Relaxed structures: GaP

In GaP, a fraction x of the P atoms was replaced by N. Every composition used one cell of 8 atoms with 4 of these sites, and the atoms and the lattice relaxed.

Ga4P3N (P-43m), relaxed in LDA (SIESTA):
{"group": "P-43m", "cell": {"a": 5.184}, "sites": [["Ga", "4e", 0.2726, 0.2726, 0.7274], ["N", "1b", 0.5, 0.5, 0.5], ["P", "3d", 0, 0, 0.5]]}

Ga2PN (P-4m2), relaxed in PBE+D3 (GPAW):
{"group": "P-4m2", "cell": {"a": 3.571, "c": 5.034}, "sites": [["Ga", "2g", 0, 0.5, 0.2073], ["N", "1b", 0.5, 0.5, 0], ["P", "1d", 0, 0, 0.5]]}

Ga2PN (P-4m2), relaxed in LAK (VASP):
{"group": "P-4m2", "cell": {"a": 3.566, "c": 5.036}, "sites": [["Ga", "2g", 0, 0.5, 0.2101], ["N", "1b", 0.5, 0.5, 0], ["P", "1d", 0, 0, 0.5]]}

Ga2PN (P-4m2), relaxed in LDA (SIESTA):
{"group": "P-4m2", "cell": {"a": 3.505, "c": 4.946}, "sites": [["Ga", "2g", 0, 0.5, 0.2072], ["N", "1b", 0.5, 0.5, 0], ["P", "1d", 0, 0, 0.5]]}

Ga4PN3 (P-43m), relaxed in LDA (SIESTA):
{"group": "P-43m", "cell": {"a": 4.72}, "sites": [["Ga", "4e", 0.2694, 0.2694, 0.2694], ["N", "3c", 0, 0.5, 0.5], ["P", "1a", 0, 0, 0]]}

GaN (F-43m), relaxed in LAK (VASP):
{"group": "F-43m", "cell": {"a": 4.561}, "sites": [["Ga", "4a", 0, 0, 0], ["N", "4d", 0.25, 0.25, 0.75]]}
